HfWTe8 (P422)

The starting structure is that of NbTe4 (P4/mcc), with Nb replaced by equal parts of Hf and W in one ordered arrangement.

Method
Structure relaxed by PBE in the program GPAW. Relaxed separately: the machine-learned potential PET-OMat-S.

Computing times, on virtual CPUs of a shared server
Method | k-points | One run
PBE (GPAW) | 5×5×4 | 94 s on 2 CPUs
PET-OMat-S | n/a | under 1 s on 1 CPU
One run is the wall time to compute the 10-atom cell from scratch, at fixed geometry with those k-points, plus any analysis of its bands, orbitals and charges, which differs between methods.

The density of states is a broadened average over interpolated bands, and can be 20% or more from the value at the Fermi level itself.

Structure
The crystal is tetragonal (P422). Its primitive cell in fractional coordinates:
a, b, c = 6.583, 6.583, 7.011 Å; α, β, γ = 90°, 90°, 90°
Te 0.323 0.8589 0.2371
Te 0.1411 0.677 0.7629
Te 0.8589 0.323 0.7629
Te 0.323 0.1411 0.7629
Te 0.8589 0.677 0.2371
Te 0.677 0.1411 0.2371
Te 0.1411 0.323 0.2371
Te 0.677 0.8589 0.7629
Hf 0 0 0.5
W 0 0 0

Properties
Property | PBE | PET-OMat-S
Formation energy (eV/atom) | −0.245 | −0.243
Volume per atom (Å³) | 30.38 | 30.32
Bulk modulus (GPa) | 33 | 27
Density of states at E_F (states/eV per atom) | 0.31 | n/a
Shear modulus (GPa) | 21 | 15
Highest phonon at Γ (cm⁻¹) | 172 | 171

It has no band gap in PBE, and the states at the Fermi level are mainly Te p and W d.

Stability
At 0 K, PBE finds no imaginary vibration at the zone centre.